Computed properties of SrB2C2 (I4/mcm)

The starting structure is a calculated one, made by putting other elements into a structure from the Materials Project or the Crystallography Open Database and relaxing it with the learned potential PET-OMat.

How was it computed?
We optimised the atoms and lattice with plane-wave HSE06 in our DFT code, keeping the symmetry. We then ran LAK (VASP) on the result. For comparison we relaxed it with r2SCAN (our DFT code) and the machine-learned potential PET-OMAD-S.

Computing times, on virtual CPUs of a shared AMD EPYC server
Method | k-points | One run
HSE06 (our DFT code) | 6×6×6 | 50 s on 2 CPUs
HSE06 (VASP) | 3×3×3 | not given
r2SCAN (our DFT code) | 6×6×6 | 20 s on 1 CPU
LAK (VASP) | 6×6×6 | not given
HISS (our DFT code) | 3×3×3 | 31 s on 1 CPU
PET-OMAD-S | n/a | under 1 s on 1 CPU
One run is the wall time to compute the 10-atom cell from scratch, at fixed geometry with those k-points, plus any analysis of its bands, orbitals and charges, which differs between methods. Semilocal runs correct the energies, forces and stresses of HSE06 (VASP) and HISS (our DFT code) for a coarse k-mesh, and a single run's time leaves them out.

The formation energy's elemental references include diamond-cubic C.

Where are the atoms?
Tetragonal, I4/mcm (No. 140), with a = 5.381 Å, c = 8.149 Å
B 8h (0.360, 0.140, 0)
C 8h (0.158, 0.342, 0)
Sr 4a (0, 0, 1/4)

What is known of its stability?
At 0 K, PBEsol in our DFT code finds no imaginary vibration at the zone centre.

What does the calculation predict?
Property | Method and value
Band gap (eV) | HSE06 gives 0.86, r2SCAN gives 0.56, LAK gives 0.60
Formation energy (eV/atom) | HSE06 gives −0.330, r2SCAN gives −0.423, PET-OMAD-S gives −0.311
Volume per atom (Å³) | HSE06 gives 11.80, r2SCAN gives 11.85, PET-OMAD-S gives 11.59
Bulk modulus (GPa) | PET-OMAD-S gives 133
Harmonic-mean hole mass (m_e) | r2SCAN gives 0.51, LAK gives 0.51
Shear modulus (GPa) | PET-OMAD-S gives 94
Debye temperature from elasticity (K) | PET-OMAD-S gives 722
Highest TO phonon at Γ (cm⁻¹) | PET-OMAD-S gives 1272

In HSE06 the gap is indirect. GAM in the program VASP disagrees on the formation energy, giving −0.016 eV/atom. PBEsol in our DFT code disagrees on the band gap, giving 0.28 eV.